Relaxed structures: MnNiGe

Biaxial strain was applied to MnNiGe in the (0001) plane. Positive strain is tensile. Indices refer to the conventional cell of the ordered crystal (P63/mmc). The atoms and the rest of the lattice relaxed, so that the only stress is the imposed one.

MnNiGe (P63/mmc), -1% biaxial strain in the (0001) plane, spin-polarized, relaxed in PBE (VASP):
{"group": "P6_3/mmc", "cell": {"a": 4.044, "c": 5.287}, "sites": [["Ge", "2c", "1/3", "2/3", 0.25], ["Mn", "2a", 0, 0, 0], ["Ni", "2d", "1/3", "2/3", 0.75]]}

MnNiGe (P63/mmc), -2% biaxial strain in the (0001) plane, spin-polarized, relaxed in PBE (VASP):
{"group": "P6_3/mmc", "cell": {"a": 4.003, "c": 5.319}, "sites": [["Ge", "2c", "1/3", "2/3", 0.25], ["Mn", "2a", 0, 0, 0], ["Ni", "2d", "1/3", "2/3", 0.75]]}

MnNiGe (P63/mmc), -3% biaxial strain in the (0001) plane, spin-polarized, relaxed in PBE (VASP):
{"group": "P6_3/mmc", "cell": {"a": 3.962, "c": 5.356}, "sites": [["Ge", "2c", "1/3", "2/3", 0.25], ["Mn", "2a", 0, 0, 0], ["Ni", "2d", "1/3", "2/3", 0.75]]}

MnNiGe (P63/mmc), -3% biaxial strain in the (0001) plane, other dimensions held, spin-polarized, relaxed in PBE (VASP):
{"group": "P6_3/mmc", "cell": {"a": 3.962, "c": 5.26}, "sites": [["Ge", "2c", "1/3", "2/3", 0.25], ["Mn", "2a", 0, 0, 0], ["Ni", "2d", "1/3", "2/3", 0.75]]}
